Orthorhombic KMgFeF6 from first principles

The starting structure is that of CsZnCoF6 (Imma), with Co replaced by Fe, Cs replaced by K, and Zn replaced by Mg.

Method
VASP relaxed the atoms and the lattice in PBE+U, with PBE PAW potentials (F, Mg, K_sv, Fe_pv), a 520 eV cutoff, Gaussian smearing of 0.05 eV, U = 5.3 eV on Fe d and 4×4×4 k-points along the computed cell's own vectors. r2SCAN was run once at that geometry, with no U, from the same starting spins. The spins are collinear and spin–orbit coupling is left out, so no moment has an orbital part. An atom's moment is the part within a sphere round it, so the atoms' moments needn't add up to the cell's. In a test, such moments on V to Ni lay typically 0.2 to 0.4 μB from measured ordered moments. In a test, a search of spin orders like the one below ended with antiparallel spins for three in four known antiferromagnets, and with parallel ones for seven in eight ferromagnets.

Computing times, on virtual CPUs of a shared server
Method | k-points | Work | Runs | Total CPU time
PBE+U (VASP) | 4×4×4 | 1 cell of 18 atoms, relaxed | 5 | 2.1 h
r2SCAN (VASP) | 4×4×4 | 1 cell of 18 atoms, fixed geometry | 1 | 82 min
A total includes any relaxation, mostly from another method's geometry, and further runs for band edges, spin states, other properties or references, whose cells and meshes can differ.

A machine-learned potential finds that the relaxed structure, once disturbed, distorts and gains about 8 meV per atom or more. The PBE+U formation energy is against the pure elements, each relaxed by the same method but with no U on Fe. It includes the fitted corrections of Wang et al. (2021) that the Materials Project uses: −0.462 eV for each F and −2.256 eV for each Fe. In a test on known compounds, such values lay typically 0.05 eV per atom from measured enthalpies, and over 0.18 in one case of ten. It doesn't show whether the crystal is stable against other compounds.

Results
Property | Method and value
Net spin moment of the 18-atom cell | PBE+U gives 0.00 μB, r2SCAN gives 0.00 μB
Formation energy | PBE+U gives −3.178 eV/atom
Volume | PBE+U gives 15.63 Å³ per atom

In PBE+U the state given has antiparallel spins that cancel, and a gap at the computed k-points. Its spins started with sizes of 5 μB on Fe. The crystal was first relaxed from a start with parallel spins, and one other pattern of signs was then tried at that geometry. That lay 27 meV per atom of Fe below the first state, so it was relaxed in its turn and is the one given. The first had parallel spins, with a net moment of 10.00 μB for this cell. An order that wasn't tried may lie lower. The relaxation kept the symmetry of the atoms and their starting spins. Any distortions of under 0.02 Å were then averaged out.

Structure
The crystal is orthorhombic (Imma). Its 18-atom cell in extended XYZ format, in Å:
18
Lattice="-3.6166 3.7229 5.2236 3.6166 -3.7229 5.2236 3.6166 3.7229 -5.2236" pbc="T T T"
F 0 1.861 5.912
F 0 1.861 1.876
F -1.406 3.315 3.957
F 1.406 0.408 3.957
F 1.406 3.315 3.957
F 2.21 4.13 -1.266
F 3.617 1.861 -0.688
F 3.617 1.861 3.347
F 5.023 0.408 1.266
F 2.21 3.315 1.266
F 2.21 0.408 1.266
F 1.406 -0.408 6.49
Mg 1.808 1.861 2.612
Mg -1.808 1.861 2.612
K 0 5.584 0.858
K 3.617 -1.861 4.365
Fe 0 0 5.224
Fe 3.617 0 0

Spin moments in μB, in the same order of atoms:
PBE+U: 0.00 0.00 −0.08 0.08 −0.08 0.08 0.00 0.00 −0.08 0.08 −0.08 0.08 0.00 0.00 0.00 0.00 4.43 −4.43
r2SCAN: 0.00 0.00 −0.10 0.10 −0.10 0.10 0.00 0.00 −0.10 0.10 −0.10 0.10 0.00 0.00 0.00 0.00 4.28 −4.28